Relaxed structures: Co2Cu

In Co2Cu, every Co atom was replaced by Ni, Ir or Pt. Each began in the structure of Co2Cu, and the atoms and the lattice relaxed within its symmetry.

Ni2Cu (I4/mmm), spin-polarized, relaxed in PBE (VASP):
{"group": "I4/mmm", "cell": {"a": 2.507, "c": 10.706}, "sites": [["Cu", "2a", 0, 0, 0], ["Ni", "4e", 0, 0, 0.3295]]}

Pt2Cu (I4/mmm), relaxed in PBE (VASP):
{"group": "I4/mmm", "cell": {"a": 2.762, "c": 11.364}, "sites": [["Cu", "2a", 0, 0, 0], ["Pt", "4e", 0, 0, 0.3397]]}

Pt2Cu (I4/mmm), held on the lattice of Co2Cu, relaxed in PBE (VASP):
{"group": "I4/mmm", "cell": {"a": 2.545, "c": 10.452}, "sites": [["Cu", "2a", 0, 0, 0], ["Pt", "4e", 0, 0, 0.3419]]}
